Crystal record: Ta3Nb4VC4 (P3m1)

The starting structure is that of Ta2C (P-3m1), with 1/2 of the Ta replaced by Nb and 1/8 of the Ta replaced by V in one ordered arrangement.

Method
VASP relaxed the cell in PBEsol, with PBE PAW potentials (C, V_sv, Nb_sv, Ta_pv), a 520 eV cutoff, Gaussian smearing of 0.1 eV. A copy was also relaxed with the machine-learned potential MACE-MPA-0.

Computing times, on virtual CPUs of a shared server
Method | k-points | One run
PBEsol (VASP) | 12×12×2 | 2.7 min on 4 CPUs
r2SCAN (VASP) | 12×12×2 | 17 min on 4 CPUs
MACE-MPA-0 | n/a | under 1 s on 1 CPU
One run is the wall time to compute the 12-atom cell from scratch, at fixed geometry with those k-points, plus any analysis of its bands, orbitals and charges, which differs between methods.

The formation energy's elemental references include diamond-cubic C.

Structure
The crystal is trigonal (P3m1). Its primitive cell in POSCAR format:
Ta3Nb4VC4
1.0
3.0813 0 0
-1.5407 2.6685 0
0 0 19.5043
C V Nb Ta
4 1 4 3
Direct
0.3333 0.6667 0.0061
0.3333 0.6667 0.2423
0.3333 0.6667 0.4978
0.3333 0.6667 0.7505
0 0 0.1885
0.6667 0.3333 0.3066
0 0 0.4335
0.6667 0.3333 0.8148
0 0 0.9418
0.6667 0.3333 0.0698
0.6667 0.3333 0.5615
0 0 0.6868

Ta has 3 C at 2.17 Å; Nb has 3 C at 2.18 Å; V has 3 C at 2.07 Å.

Properties
Property | PBEsol | MACE-MPA-0
Formation energy (eV/atom) | −0.569 | −0.555
Volume per atom (Å³) | 13.36 | 13.64
Bulk modulus (GPa) | n/a | 263

It has no band gap in PBEsol.

Stability
At 0 K, MACE-MPA-0 finds no imaginary vibration in a supercell of 48 atoms.